Relaxed structures from a DFT study of interstitial Li in Ga2O3 (R-3c)

They can include metastable forms and reference structures, such as a clean host or a free molecule. Learned potentials proposed many of the starting structures, and made any amorphous part.

A periodic cell (Ga32LiO48, charge +1), relaxed in r2SCAN:
81
Lattice="-4.9855 -8.6352 0 -9.971 0 0 -4.9855 -2.8784 -8.9624" pbc="T T T"
Ga -9.972 -8.646 -8.687
Ga -12.471 -4.314 -8.687
Ga -7.47 -4.314 -8.686
Ga -14.956 -8.635 -8.538
O -9.182 -7.066 -7.915
O -11.499 -5.787 -7.916
O -9.231 -4.417 -7.914
O -13.963 -10.078 -7.804
O -8.991 -10.071 -7.841
O -16.702 -8.774 -7.804
O -11.689 -8.759 -7.823
O -14.204 -7.053 -7.803
O -6.51 -5.745 -7.823
O -14.195 -4.448 -7.84
O -11.713 -2.767 -7.823
O -6.726 -2.751 -7.839
Ga -12.459 -7.201 -7.004
Ga -7.477 -7.192 -7.005
Ga -9.976 -2.88 -7.005
Ga -4.985 -2.879 -7.026
Ga -9.972 -5.757 -6.693
Ga -17.454 -10.073 -6.413
Ga -12.463 -10.082 -6.413
Ga -14.95 -5.756 -6.413
O -15.711 -10.221 -5.592
O -10.73 -10.213 -5.6
O -13.207 -8.502 -5.592
O -8.242 -8.494 -5.588
O -15.95 -7.19 -5.59
O -10.898 -7.142 -5.61
O -13.202 -5.889 -5.588
O -8.31 -5.868 -5.612
O -10.706 -4.266 -5.612
O -5.732 -4.191 -5.601
O -13.447 -2.874 -5.599
O -8.467 -2.894 -5.587
Ga -14.955 -8.637 -4.772
Ga -9.984 -8.646 -4.794
Ga -12.464 -4.303 -4.793
Ga -7.459 -4.325 -4.795
Li -9.944 -5.748 -4.48
Ga -12.477 -7.19 -4.168
Ga -7.475 -7.216 -4.166
Ga -9.957 -2.869 -4.167
Ga -4.983 -2.878 -4.189
O -11.473 -8.622 -3.374
O -6.492 -8.644 -3.362
O -14.206 -7.325 -3.361
O -6.739 -5.627 -3.375
O -9.045 -4.375 -3.351
O -3.991 -4.326 -3.371
O -11.698 -3.022 -3.373
O -6.733 -3.016 -3.371
O -9.21 -1.303 -3.361
O -4.229 -1.294 -3.369
O -9.234 -7.249 -3.349
O -11.634 -5.646 -3.348
Ga -4.99 -5.761 -2.549
Ga -7.477 -1.435 -2.549
Ga -2.486 -1.444 -2.548
Ga -9.974 -5.761 -2.268
Ga -9.965 -8.637 -1.956
Ga -12.465 -4.325 -1.957
Ga -7.484 -4.317 -1.958
Ga -14.956 -8.637 -1.935
O -5.738 -4.463 -1.159
O -3.24 -2.743 -1.158
O -5.979 -1.439 -1.157
O -13.215 -8.766 -1.122
O -8.228 -8.75 -1.138
O -5.746 -7.068 -1.122
O -13.432 -5.772 -1.137
O -8.253 -2.758 -1.139
O -10.951 -1.446 -1.121
O -10.711 -7.1 -1.047
O -8.444 -5.731 -1.046
O -10.76 -4.451 -1.046
Ga -4.985 -2.882 -0.423
Ga -12.472 -7.203 -0.274
Ga -7.471 -7.203 -0.274
Ga -9.97 -2.871 -0.274

A periodic cell (Ga76LiO114, charge +1), relaxed in r2SCAN:
191
Lattice="7.4783 10.0743 4.4812 12.4638 -1.4392 -4.4812 -4.9855 11.5135 -4.4812" pbc="T T T"
O 8.235 8.502 -7.836
O 5.744 10.225 -7.849
O 8.455 11.51 -7.839
Ga 7.48 10.071 -7.013
Ga 7.475 7.197 -6.43
Ga 4.987 11.502 -6.429
Ga 9.971 11.512 -6.423
O 9.231 4.373 -5.612
O 11.472 5.745 -5.594
O 6.502 5.758 -5.603
O 9.212 7.045 -5.594
O 4.233 7.064 -5.603
O 1.737 8.766 -5.601
O 6.721 8.767 -5.607
O 11.704 8.758 -5.6
O 4.005 10.072 -5.607
O 8.989 10.07 -5.599
O 1.739 11.385 -5.605
O 6.721 11.394 -5.606
O 11.705 11.38 -5.598
O 9.212 13.083 -5.605
O 11.481 14.392 -5.601
O 9.216 15.702 -5.607
O 4.243 13.054 -5.533
O 6.513 14.417 -5.533
Ga 7.474 4.33 -4.791
Ga 12.48 4.316 -4.792
Ga 0.002 8.639 -4.775
Ga 4.985 8.632 -4.778
Ga 9.969 8.633 -4.775
Ga 2.478 12.946 -4.757
Ga 7.491 12.943 -4.757
Ga 12.459 12.952 -4.775
Ga 9.973 17.271 -4.778
Li 9.992 2.887 -4.481
Ga 12.469 1.425 -4.17
Ga 4.987 5.754 -4.186
Ga 9.981 5.769 -4.17
Ga -2.492 10.077 -4.184
Ga 2.491 10.07 -4.187
Ga 7.48 10.068 -4.186
Ga 12.46 10.073 -4.183
Ga 9.976 14.393 -4.187
Ga 12.465 18.712 -4.186
Ga 4.986 14.392 -4.071
O 8.47 0.012 -3.367
O 13.204 3.012 -3.367
O 5.983 4.304 -3.367
O 3.251 5.624 -3.362
O 8.239 5.612 -3.366
O 13.201 5.619 -3.368
O 0.754 7.323 -3.357
O 5.745 7.319 -3.362
O 10.731 7.324 -3.357
O -1.513 8.636 -3.355
O 3.475 8.632 -3.364
O 8.461 8.627 -3.363
O 13.446 8.636 -3.356
O 0.755 9.944 -3.36
O 5.743 9.937 -3.366
O 10.727 9.941 -3.358
O -1.74 11.645 -3.358
O 3.237 11.638 -3.354
O 8.239 11.636 -3.36
O 13.218 11.642 -3.355
O 0.973 12.952 -3.36
O 10.953 12.952 -3.36
O -1.744 14.264 -3.363
O 8.245 14.255 -3.354
O 13.223 14.261 -3.357
O 15.714 15.949 -3.356
O 10.729 15.964 -3.363
O 8.465 17.275 -3.366
O 13.445 17.274 -3.362
O 10.731 18.587 -3.362
O 10.712 1.384 -3.35
O 8.305 2.986 -3.348
O 10.896 4.266 -3.35
O 5.976 12.941 -3.337
O 3.235 14.258 -3.337
O 5.745 15.975 -3.337
Ga 4.983 2.877 -2.531
Ga 14.954 2.879 -2.535
Ga -2.494 7.207 -2.532
Ga 2.494 7.195 -2.538
Ga 7.479 7.194 -2.534
Ga 12.464 7.199 -2.531
Ga -0.006 11.509 -2.534
Ga 4.98 11.494 -2.543
Ga 9.978 11.51 -2.533
Ga 14.947 11.507 -2.532
Ga 2.479 15.845 -2.544
Ga 7.497 15.835 -2.544
Ga 12.464 15.832 -2.537
Ga 9.972 20.151 -2.535
Ga 9.969 2.877 -2.274
Ga 4.984 0 -1.943
Ga 2.496 4.318 -1.95
Ga 7.468 4.321 -1.948
Ga 12.471 4.323 -1.949
Ga -0.002 8.633 -1.946
Ga 4.987 8.627 -1.947
Ga 9.972 8.635 -1.943
Ga 14.955 8.632 -1.949
Ga 2.474 12.948 -1.937
Ga 7.491 12.938 -1.937
Ga 12.466 12.952 -1.946
Ga -0.008 17.273 -1.946
Ga 4.991 17.288 -1.937
Ga 9.977 17.275 -1.947
O 4.227 1.571 -1.118
O 1.495 2.891 -1.113
O 6.508 2.874 -1.124
O -0.829 4.212 -1.131
O 4.232 4.186 -1.125
O 9.184 4.188 -1.051
O 1.737 5.881 -1.123
O 6.72 5.886 -1.126
O 11.698 5.878 -1.125
O 16.692 5.89 -1.122
O 4.001 7.194 -1.121
O 8.991 7.193 -1.123
O 13.973 7.194 -1.125
O 1.731 8.499 -1.117
O 6.722 8.504 -1.12
O 11.711 8.505 -1.118
O 16.689 8.507 -1.123
O 4.226 10.196 -1.121
O 9.218 10.203 -1.117
O 14.219 10.211 -1.113
O 1.505 11.509 -1.114
O 6.497 11.5 -1.125
O 11.49 11.513 -1.118
O 16.523 11.564 -1.13
O 4.225 12.808 -1.143
O 9.222 12.819 -1.114
O 14.216 12.819 -1.114
O 1.725 14.528 -1.126
O 6.736 14.525 -1.143
O 11.715 14.519 -1.117
O 3.994 15.841 -1.143
O 8.998 15.832 -1.121
O 1.732 17.147 -1.121
O 6.734 17.146 -1.126
O 4.228 18.847 -1.114
O 6.496 20.152 -1.117
Ga 4.985 14.392 -0.409
Ga 2.492 1.441 -0.294
Ga 4.982 5.758 -0.297
Ga 9.972 5.772 -0.276
Ga 2.488 10.07 -0.295
Ga 7.481 10.07 -0.292
Ga 12.467 10.074 -0.294
Ga 17.439 10.064 -0.31
Ga 9.977 14.39 -0.295
Ga 2.49 18.715 -0.294
Ga 4.98 2.879 0.296
Ga 2.49 7.196 0.295
Ga 7.475 7.199 0.295
Ga 12.467 7.2 0.296
Ga 4.983 11.497 0.277
Ga 9.973 11.511 0.298
Ga 14.943 11.517 0.31
Ga 2.479 15.84 0.277
Ga 7.492 15.837 0.277
O 5.734 4.451 1.115
O 3.465 5.757 1.119
O 8.46 5.769 1.127
O 5.738 7.067 1.118
O 10.73 7.073 1.122
O 3.244 8.764 1.119
O 8.234 8.766 1.122
O 13.225 8.771 1.118
O 5.965 10.077 1.125
O 10.955 10.076 1.123
O 3.257 11.391 1.125
O 8.236 11.383 1.127
O 13.22 11.389 1.123
O 5.771 13.081 1.053
O 10.724 13.083 1.126
O 3.456 14.365 1.052
O 8.448 14.396 1.125
O 5.727 15.729 1.053
Ga 4.984 8.635 1.943
Ga 9.97 8.643 1.948
Ga 7.488 12.949 1.949
Ga 4.983 14.392 2.275
Ga 7.477 10.076 2.536
O 6.495 8.642 3.365
O 9.211 9.951 3.363
O 6.717 11.659 3.368

A periodic cell (Ga32LiO48, charge +1), relaxed in HSE06:
81
Lattice="-4.9855 -8.6352 0 -9.971 0 0 -4.9855 -2.8784 -8.9624" pbc="T T T"
Ga -9.973 -8.647 -8.685
Ga -12.471 -4.311 -8.685
Ga -7.467 -4.316 -8.684
Ga -14.955 -8.635 -8.531
O -9.185 -7.066 -7.914
O -11.499 -5.784 -7.916
O -9.229 -4.42 -7.914
O -13.964 -10.08 -7.803
O -8.99 -10.072 -7.84
O -16.701 -8.771 -7.802
O -11.691 -8.758 -7.827
O -14.202 -7.054 -7.802
O -6.51 -5.749 -7.827
O -14.195 -4.449 -7.841
O -11.71 -2.764 -7.826
O -6.726 -2.751 -7.839
Ga -12.456 -7.2 -7.002
Ga -7.48 -7.19 -7.002
Ga -9.976 -2.884 -7.002
Ga -4.985 -2.88 -7.027
Ga -9.973 -5.757 -6.694
Ga -17.453 -10.073 -6.41
Ga -12.462 -10.081 -6.411
Ga -14.951 -5.755 -6.411
O -15.71 -10.221 -5.591
O -10.729 -10.213 -5.601
O -13.208 -8.502 -5.592
O -8.243 -8.496 -5.587
O -15.949 -7.191 -5.591
O -10.896 -7.146 -5.61
O -13.204 -5.889 -5.589
O -8.308 -5.865 -5.611
O -10.711 -4.266 -5.61
O -5.735 -4.191 -5.602
O -13.446 -2.874 -5.6
O -8.465 -2.892 -5.587
Ga -14.955 -8.636 -4.772
Ga -9.985 -8.646 -4.795
Ga -12.465 -4.304 -4.794
Ga -7.461 -4.325 -4.795
Li -9.947 -5.749 -4.481
Ga -12.475 -7.19 -4.167
Ga -7.474 -7.214 -4.166
Ga -9.956 -2.87 -4.166
Ga -4.983 -2.879 -4.19
O -11.475 -8.624 -3.374
O -6.493 -8.643 -3.361
O -14.204 -7.325 -3.361
O -9.229 -7.249 -3.351
O -6.736 -5.627 -3.374
O -9.047 -4.372 -3.351
O -3.992 -4.325 -3.37
O -11.698 -3.02 -3.373
O -6.732 -3.015 -3.371
O -9.211 -1.304 -3.36
O -4.229 -1.294 -3.37
O -11.635 -5.648 -3.349
Ga -4.989 -5.761 -2.551
Ga -7.478 -1.436 -2.551
Ga -2.487 -1.443 -2.55
Ga -9.974 -5.761 -2.267
Ga -9.965 -8.633 -1.959
Ga -12.462 -4.327 -1.959
Ga -7.486 -4.317 -1.959
Ga -14.955 -8.637 -1.934
O -5.74 -4.463 -1.16
O -3.24 -2.746 -1.159
O -5.977 -1.437 -1.159
O -13.215 -8.766 -1.122
O -8.231 -8.753 -1.135
O -5.746 -7.068 -1.122
O -13.432 -5.768 -1.134
O -8.25 -2.759 -1.136
O -10.951 -1.445 -1.121
O -10.713 -7.098 -1.047
O -8.444 -5.733 -1.046
O -10.757 -4.451 -1.046
Ga -4.986 -2.882 -0.431
Ga -12.474 -7.201 -0.276
Ga -7.471 -7.205 -0.277
Ga -9.968 -2.869 -0.277

A periodic cell (Ga32LiO48, net moment 1 μB), relaxed in HSE06:
81
Lattice="-4.9855 -8.6352 0 -9.971 0 0 -4.9855 -2.8784 -8.9624" pbc="T T T"
Ga -9.972 -8.646 -8.686
Ga -12.472 -4.313 -8.685
Ga -7.471 -4.314 -8.685
Ga -14.956 -8.635 -8.534
O -9.184 -7.067 -7.914
O -11.5 -5.786 -7.917
O -9.23 -4.418 -7.913
O -13.964 -10.079 -7.806
O -8.992 -10.072 -7.842
O -16.701 -8.773 -7.803
O -11.688 -8.758 -7.823
O -14.204 -7.054 -7.803
O -6.512 -5.745 -7.825
O -14.195 -4.447 -7.841
O -11.712 -2.768 -7.822
O -6.725 -2.752 -7.84
Ga -12.459 -7.201 -7.005
Ga -7.478 -7.192 -7.006
Ga -9.975 -2.88 -7.005
Ga -4.984 -2.879 -7.027
Ga -9.973 -5.757 -6.695
Ga -17.454 -10.073 -6.411
Ga -12.463 -10.083 -6.412
Ga -14.95 -5.756 -6.412
O -15.711 -10.22 -5.593
O -10.73 -10.212 -5.601
O -13.208 -8.503 -5.593
O -8.243 -8.494 -5.589
O -15.948 -7.19 -5.59
O -10.895 -7.142 -5.609
O -13.203 -5.888 -5.589
O -8.311 -5.865 -5.612
O -10.707 -4.268 -5.612
O -5.733 -4.192 -5.602
O -13.445 -2.873 -5.598
O -8.465 -2.894 -5.585
Ga -14.954 -8.637 -4.773
Ga -9.984 -8.647 -4.796
Ga -12.464 -4.303 -4.794
Ga -7.459 -4.324 -4.796
Li -9.943 -5.747 -4.48
Ga -12.477 -7.19 -4.168
Ga -7.474 -7.216 -4.166
Ga -9.957 -2.868 -4.166
Ga -4.984 -2.879 -4.188
O -11.475 -8.623 -3.376
O -6.494 -8.644 -3.362
O -14.205 -7.324 -3.361
O -6.738 -5.628 -3.374
O -9.048 -4.376 -3.352
O -3.993 -4.326 -3.371
O -11.697 -3.021 -3.372
O -6.732 -3.014 -3.37
O -9.21 -1.304 -3.36
O -4.229 -1.295 -3.368
O -9.232 -7.247 -3.349
O -11.633 -5.648 -3.348
Ga -4.99 -5.761 -2.55
Ga -7.476 -1.434 -2.55
Ga -2.486 -1.444 -2.55
Ga -9.973 -5.761 -2.265
Ga -9.965 -8.637 -1.956
Ga -12.465 -4.325 -1.955
Ga -7.484 -4.317 -1.956
Ga -14.956 -8.637 -1.934
O -5.738 -4.463 -1.159
O -3.24 -2.744 -1.158
O -5.977 -1.438 -1.156
O -13.216 -8.765 -1.121
O -8.229 -8.75 -1.138
O -5.746 -7.07 -1.122
O -13.43 -5.771 -1.135
O -8.254 -2.759 -1.139
O -10.949 -1.444 -1.118
O -10.712 -7.1 -1.048
O -8.443 -5.731 -1.045
O -10.759 -4.45 -1.046
Ga -4.985 -2.882 -0.427
Ga -12.472 -7.203 -0.275
Ga -7.47 -7.203 -0.276
Ga -9.97 -2.871 -0.276

A periodic cell (Ga32LiO48, charge +1), relaxed in DD-RSH-CAM:
81
Lattice="-4.9855 -8.6352 0 -9.971 0 0 -4.9855 -2.8784 -8.9624" pbc="T T T"
Ga -9.971 -8.647 -8.686
Ga -12.469 -4.312 -8.686
Ga -7.467 -4.317 -8.685
Ga -14.954 -8.636 -8.534
O -9.191 -7.062 -7.909
O -11.494 -5.782 -7.909
O -9.227 -4.425 -7.909
O -13.964 -10.08 -7.802
O -8.988 -10.073 -7.84
O -16.699 -8.772 -7.803
O -11.692 -8.758 -7.829
O -14.204 -7.053 -7.802
O -6.509 -5.752 -7.827
O -14.195 -4.45 -7.843
O -11.709 -2.761 -7.828
O -6.728 -2.748 -7.841
Ga -12.457 -7.201 -7.001
Ga -7.481 -7.192 -7.001
Ga -9.976 -2.885 -7.001
Ga -4.985 -2.882 -7.026
Ga -9.973 -5.756 -6.689
Ga -17.452 -10.072 -6.413
Ga -12.462 -10.079 -6.414
Ga -14.951 -5.754 -6.414
O -15.708 -10.223 -5.592
O -10.727 -10.215 -5.602
O -13.21 -8.5 -5.591
O -8.242 -8.495 -5.586
O -15.951 -7.19 -5.593
O -10.898 -7.145 -5.608
O -13.203 -5.892 -5.588
O -8.307 -5.867 -5.608
O -10.711 -4.265 -5.607
O -5.735 -4.191 -5.602
O -13.447 -2.873 -5.602
O -8.466 -2.89 -5.587
Ga -14.957 -8.636 -4.768
Ga -9.985 -8.647 -4.794
Ga -12.468 -4.304 -4.792
Ga -7.461 -4.323 -4.794
Li -9.947 -5.749 -4.481
Ga -12.475 -7.191 -4.169
Ga -7.471 -7.214 -4.168
Ga -9.956 -2.868 -4.168
Ga -4.982 -2.88 -4.193
O -11.474 -8.626 -3.374
O -6.492 -8.644 -3.359
O -14.204 -7.325 -3.36
O -9.228 -7.25 -3.355
O -11.636 -5.646 -3.352
O -6.737 -5.625 -3.375
O -9.045 -4.373 -3.353
O -3.99 -4.326 -3.369
O -11.698 -3.02 -3.375
O -6.731 -3.016 -3.371
O -9.212 -1.302 -3.359
O -4.231 -1.293 -3.369
Ga -4.989 -5.762 -2.548
Ga -7.478 -1.437 -2.548
Ga -2.488 -1.445 -2.547
Ga -9.974 -5.762 -2.272
Ga -9.965 -8.632 -1.961
Ga -12.461 -4.324 -1.96
Ga -7.485 -4.317 -1.961
Ga -14.955 -8.635 -1.935
O -5.738 -4.464 -1.159
O -3.243 -2.745 -1.158
O -5.977 -1.437 -1.16
O -13.213 -8.769 -1.12
O -8.232 -8.756 -1.133
O -10.715 -7.092 -1.053
O -5.746 -7.067 -1.119
O -13.434 -5.765 -1.133
O -8.449 -5.735 -1.053
O -10.751 -4.454 -1.052
O -8.249 -2.759 -1.133
O -10.953 -1.443 -1.121
Ga -4.988 -2.881 -0.427
Ga -12.475 -7.2 -0.276
Ga -7.473 -7.204 -0.276
Ga -9.97 -2.87 -0.277

A periodic cell (Ga32LiO48, net moment 1 μB), relaxed in DD-RSH-CAM:
81
Lattice="-4.9855 -8.6352 0 -9.971 0 0 -4.9855 -2.8784 -8.9624" pbc="T T T"
Ga -9.971 -8.646 -8.686
Ga -12.47 -4.314 -8.686
Ga -7.471 -4.315 -8.685
Ga -14.955 -8.636 -8.538
O -9.19 -7.064 -7.907
O -11.496 -5.784 -7.909
O -9.228 -4.424 -7.906
O -13.964 -10.078 -7.805
O -8.99 -10.074 -7.843
O -16.699 -8.774 -7.804
O -11.689 -8.758 -7.826
O -14.206 -7.054 -7.803
O -6.512 -5.748 -7.825
O -14.196 -4.449 -7.843
O -11.712 -2.765 -7.824
O -6.726 -2.749 -7.841
Ga -12.46 -7.201 -7.004
Ga -7.478 -7.194 -7.004
Ga -9.974 -2.881 -7.004
Ga -4.985 -2.881 -7.026
Ga -9.973 -5.757 -6.691
Ga -17.453 -10.072 -6.414
Ga -12.463 -10.081 -6.415
Ga -14.95 -5.756 -6.416
O -15.709 -10.221 -5.594
O -10.729 -10.214 -5.603
O -13.209 -8.502 -5.593
O -8.242 -8.494 -5.587
O -15.95 -7.189 -5.591
O -10.897 -7.142 -5.607
O -13.202 -5.89 -5.588
O -8.31 -5.867 -5.609
O -10.707 -4.268 -5.609
O -5.734 -4.192 -5.603
O -13.446 -2.872 -5.6
O -8.466 -2.892 -5.585
Ga -14.955 -8.636 -4.769
Ga -9.984 -8.649 -4.794
Ga -12.467 -4.302 -4.792
Ga -7.458 -4.322 -4.794
Li -9.943 -5.747 -4.48
Ga -12.477 -7.191 -4.169
Ga -7.471 -7.217 -4.167
Ga -9.957 -2.867 -4.167
Ga -4.983 -2.879 -4.193
O -11.474 -8.624 -3.376
O -6.493 -8.645 -3.36
O -14.204 -7.324 -3.36
O -9.232 -7.247 -3.352
O -11.634 -5.646 -3.35
O -6.738 -5.626 -3.375
O -9.046 -4.376 -3.354
O -3.992 -4.327 -3.37
O -11.698 -3.021 -3.374
O -6.731 -3.015 -3.37
O -9.211 -1.303 -3.359
O -4.231 -1.294 -3.368
Ga -4.99 -5.762 -2.547
Ga -7.476 -1.435 -2.547
Ga -2.487 -1.445 -2.546
Ga -9.974 -5.761 -2.27
Ga -9.966 -8.636 -1.957
Ga -12.464 -4.323 -1.957
Ga -7.482 -4.317 -1.958
Ga -14.956 -8.636 -1.935
O -5.736 -4.463 -1.159
O -3.243 -2.743 -1.157
O -5.977 -1.439 -1.157
O -13.215 -8.768 -1.12
O -8.229 -8.752 -1.137
O -10.714 -7.094 -1.055
O -5.746 -7.068 -1.12
O -13.431 -5.768 -1.134
O -8.447 -5.733 -1.053
O -10.753 -4.453 -1.054
O -8.252 -2.759 -1.137
O -10.952 -1.443 -1.117
Ga -4.987 -2.881 -0.423
Ga -12.472 -7.202 -0.275
Ga -7.472 -7.202 -0.276
Ga -9.971 -2.871 -0.275
